Relaxed structures: WB

The amount of P in WB was varied, by putting it in place of one B atom in cells of 28, 16 and 8 atoms. In each cell the atoms and the lattice relaxed.

WB (Cmcm), relaxed in WC (Quantum ESPRESSO):
{"group": "Cmcm", "cell": {"a": 3.159, "b": 8.467, "c": 3.084}, "sites": [["B", "4c", 0, 0.439, 0.75], ["W", "4c", 0, 0.1448, 0.75]]}

P substituting for B in WB (Cmcm), 7.14% P, relaxed in r2SCAN (our DFT code):
28
Lattice="6.3522 0 3.1503 4.7642 -4.2307 -3.1504 4.7642 4.2307 -3.1504" pbc="T T T"
W 6.356 -1.226 -3.985
B 7.935 0.516 -3.928
W 9.479 -1.228 -3.826
B 11.102 0.59 -3.828
W 4.778 -3.034 -2.368
W 7.926 -3.034 -2.358
B 4.801 -0.536 -2.385
W 6.352 1.165 -2.363
W 9.491 1.227 -2.359
W 12.719 1.237 -2.35
P 6.352 3.577 -2.363
B 7.904 -0.536 -2.341
B 11.102 -0.49 -2.325
B 14.327 -0.512 -2.34
W 3.226 -1.228 -0.9
B 1.603 0.59 -0.897
W 11.079 3.019 -0.903
B 9.528 -3.712 -0.788
W 9.528 -1.213 -0.788
B 4.769 0.516 -0.797
B 7.93 0.529 -0.79
B 11.126 0.529 -0.785
W 6.349 -1.226 -0.74
W 7.978 3.019 -0.673
B 7.954 -0.49 0.749
B 4.73 -0.512 0.765
W 6.338 1.237 0.775
W 9.566 1.227 0.784

P substituting for B in WB (Cmcm), 7.14% P, relaxed in PBEsol (our DFT code):
28
Lattice="6.3347 0 3.1407 4.7512 -4.2225 -3.1411 4.7512 4.2225 -3.1411" pbc="T T T"
W 6.343 -1.224 -3.978
B 7.915 0.518 -3.919
W 9.451 -1.227 -3.811
B 11.07 0.594 -3.817
W 4.767 -3.025 -2.366
B 4.79 -0.537 -2.38
W 6.335 1.162 -2.356
P 6.335 3.566 -2.356
W 7.903 -3.025 -2.345
B 7.879 -0.537 -2.332
B 11.072 -0.488 -2.32
B 14.294 -0.513 -2.335
W 9.462 1.226 -2.348
W 12.686 1.235 -2.346
W 3.219 -1.227 -0.901
B 1.6 0.594 -0.895
W 11.047 3.009 -0.905
B 9.502 -3.705 -0.786
W 9.502 -1.212 -0.786
B 4.754 0.518 -0.793
B 7.907 0.527 -0.786
B 11.098 0.527 -0.785
W 6.327 -1.224 -0.734
W 7.957 3.009 -0.666
B 7.933 -0.488 0.749
B 4.71 -0.513 0.764
W 6.318 1.235 0.774
W 9.543 1.226 0.777

P substituting for B in WB (Cmcm), 7.14% P, relaxed in r2SCAN+SOC (our DFT code):
28
Lattice="6.3602 0 3.1477 4.7708 -4.2235 -3.1489 4.7708 4.2235 -3.1489" pbc="T T T"
W 6.367 -1.222 -3.985
B 7.947 0.518 -3.928
W 9.489 -1.224 -3.823
B 11.115 0.591 -3.826
W 4.785 -3.03 -2.37
W 7.937 -3.03 -2.354
B 4.809 -0.537 -2.385
W 6.361 1.164 -2.362
W 9.501 1.224 -2.357
W 12.738 1.232 -2.352
P 6.361 3.57 -2.362
B 7.912 -0.537 -2.339
B 11.117 -0.49 -2.325
B 14.35 -0.514 -2.341
W 3.232 -1.224 -0.901
B 1.606 0.591 -0.898
W 11.094 3.014 -0.905
B 9.541 -3.705 -0.788
W 9.541 -1.21 -0.788
B 4.775 0.518 -0.796
B 7.939 0.529 -0.789
B 11.142 0.529 -0.787
W 6.355 -1.222 -0.739
W 7.988 3.014 -0.671
B 7.965 -0.49 0.748
B 4.732 -0.514 0.765
W 6.344 1.232 0.776
W 9.581 1.224 0.78

P substituting for B in WB (Cmcm), 7.14% P, relaxed in HSE06 (our DFT code):
28
Lattice="6.3301 0 3.1553 4.7488 -4.2093 -3.1577 4.7488 4.2093 -3.1577" pbc="T T T"
W 6.332 -1.22 -4.014
B 7.909 0.509 -3.937
W 9.451 -1.224 -3.819
B 11.063 0.595 -3.83
W 4.768 -3.026 -2.367
W 7.894 -3.026 -2.371
B 4.793 -0.545 -2.39
W 6.331 1.157 -2.369
W 9.452 1.225 -2.37
W 12.679 1.234 -2.353
P 6.331 3.552 -2.369
B 7.87 -0.545 -2.348
B 11.058 -0.479 -2.326
B 14.291 -0.514 -2.349
W 3.211 -1.224 -0.918
B 1.6 0.595 -0.908
W 11.053 3.008 -0.924
B 9.496 -3.695 -0.791
W 9.496 -1.205 -0.791
B 4.754 0.509 -0.801
B 7.904 0.532 -0.793
B 11.088 0.532 -0.789
W 6.331 -1.22 -0.723
W 7.94 3.008 -0.658
B 7.935 -0.479 0.744
B 4.702 -0.514 0.767
W 6.314 1.234 0.77
W 9.541 1.225 0.788

P substituting for B in WB (Cmcm), 12.5% P, relaxed in r2SCAN (our DFT code):
16
Lattice="1.5762 4.281 3.1963 -1.5762 -4.281 3.1963 6.3122 -0.0029 0" pbc="T T T"
P 1.586 -0.691 0.799
B 4.732 -0.615 0.799
B 4.734 0.528 2.402
B 1.574 0.606 2.508
W -0.047 -1.234 2.57
W 3.203 -1.245 2.57
W 4.744 -3.18 3.995
W 1.577 -3.14 3.995
B 1.57 -0.453 3.995
B 4.742 -0.377 3.995
W 3.165 1.252 3.995
W 6.301 1.305 3.995
W -0.047 -1.234 5.421
W 3.203 -1.245 5.42
B 1.574 0.606 5.483
B 4.734 0.528 5.589

P substituting for B in WB (Cmcm), 12.5% P, relaxed in PBEsol (our DFT code):
16
Lattice="1.5685 4.2797 3.1853 -1.5685 -4.2797 3.1853 6.2864 -0.0047 0" pbc="T T T"
P 1.581 -0.696 0.796
B 4.712 -0.619 0.796
B 4.715 0.529 2.392
B 1.566 0.61 2.496
W -0.049 -1.236 2.562
W 3.194 -1.249 2.564
W 4.725 -3.184 3.982
W 1.571 -3.142 3.982
B 1.564 -0.449 3.982
B 4.724 -0.372 3.982
W 3.151 1.251 3.982
W 6.276 1.306 3.982
W -0.049 -1.236 5.401
W 3.194 -1.249 5.4
B 1.566 0.61 5.468
B 4.715 0.529 5.572

P substituting for B in WB (Cmcm), 12.5% P, relaxed in r2SCAN+SOC (our DFT code):
16
Lattice="1.5799 4.2587 3.1987 -1.5799 -4.2587 3.1987 6.3293 -0.0037 0" pbc="T T T"
P 1.591 -0.68 0.8
B 4.744 -0.607 0.8
B 4.747 0.528 2.403
B 1.579 0.6 2.512
W -0.048 -1.228 2.564
W 3.213 -1.24 2.566
W 1.582 -3.112 3.998
W 4.755 -3.149 3.998
B 1.575 -0.465 3.998
B 4.755 -0.389 3.998
W 3.175 1.243 3.998
W 6.317 1.293 3.998
W -0.048 -1.228 5.432
W 3.213 -1.24 5.43
B 1.579 0.6 5.485
B 4.747 0.528 5.594

P substituting for B in WB (Cmcm), 12.5% P, relaxed in HSE06 (our DFT code):
16
Lattice="1.5701 4.2748 3.1903 -1.5701 -4.2748 3.1903 6.287 -0.0027 0" pbc="T T T"
P 1.58 -0.694 0.798
B 4.713 -0.621 0.798
B 4.716 0.526 2.398
B 1.566 0.611 2.507
W -0.045 -1.232 2.571
W 3.188 -1.241 2.57
W 4.726 -3.186 3.988
W 1.57 -3.142 3.988
B 1.564 -0.444 3.988
B 4.724 -0.37 3.988
W 3.153 1.252 3.988
W 6.276 1.307 3.988
W -0.045 -1.232 5.405
W 3.188 -1.241 5.406
B 1.566 0.611 5.468
B 4.716 0.526 5.578

P substituting for B in WB (Cmcm), 25% P, relaxed in r2SCAN (our DFT code):
8
Lattice="3.2428 0.0162 3.3389 -3.2428 -0.0162 3.3389 1.6004 -4.161 0" pbc="T T T"
W 1.753 -3.012 0.835
B -0.02 -3.547 2.297
W -0.04 -1.213 2.337
B 3.223 -3.531 2.711
W 1.507 -2.962 4.174
P -1.497 -0.654 4.174
B 1.514 -0.511 4.174
W -0.04 -1.213 6.01

P substituting for B in WB (Cmcm), 25% P, relaxed in PBEsol (our DFT code):
8
Lattice="3.2323 0.0173 3.329 -3.2323 -0.0173 3.329 1.5938 -4.1546 0" pbc="T T T"
W 1.749 -3.007 0.832
B -0.022 -3.541 2.289
W -0.039 -1.215 2.326
B 3.21 -3.524 2.705
W 1.498 -2.951 4.161
P -1.485 -0.655 4.161
B 1.504 -0.511 4.161
W -0.039 -1.215 5.997

P substituting for B in WB (Cmcm), 25% P, relaxed in WC (Quantum ESPRESSO):
8
Lattice="3.2398 0.0197 3.3413 -3.2398 -0.0197 3.3413 1.5944 -4.1568 0" pbc="T T T"
W 1.758 -3.01 0.835
B -0.027 -3.541 2.286
W -0.042 -1.219 2.329
B 3.213 -3.522 2.725
W 1.495 -2.949 4.177
P -1.483 -0.659 4.177
B 1.505 -0.508 4.177
W -0.042 -1.219 6.024

P substituting for B in WB (Cmcm), 25% P, relaxed in r2SCAN+SOC (our DFT code):
8
Lattice="3.2426 0.0186 3.3442 -3.2426 -0.0186 3.3442 1.5972 -4.1526 0" pbc="T T T"
W 1.758 -3.006 0.836
B -0.024 -3.54 2.295
W -0.042 -1.213 2.335
B 3.219 -3.521 2.721
W 1.501 -2.952 4.18
P -1.49 -0.656 4.18
B 1.509 -0.51 4.18
W -0.042 -1.213 6.026

P substituting for B in WB (Cmcm), 25% P, relaxed in HSE06 (our DFT code):
8
Lattice="3.2297 0.0188 3.3476 -3.2297 -0.0188 3.3476 1.5905 -4.1418 0" pbc="T T T"
W 1.751 -2.999 0.837
B -0.021 -3.527 2.292
W -0.041 -1.208 2.337
B 3.209 -3.508 2.73
W 1.492 -2.948 4.185
P -1.484 -0.657 4.185
B 1.498 -0.513 4.185
W -0.041 -1.208 6.032
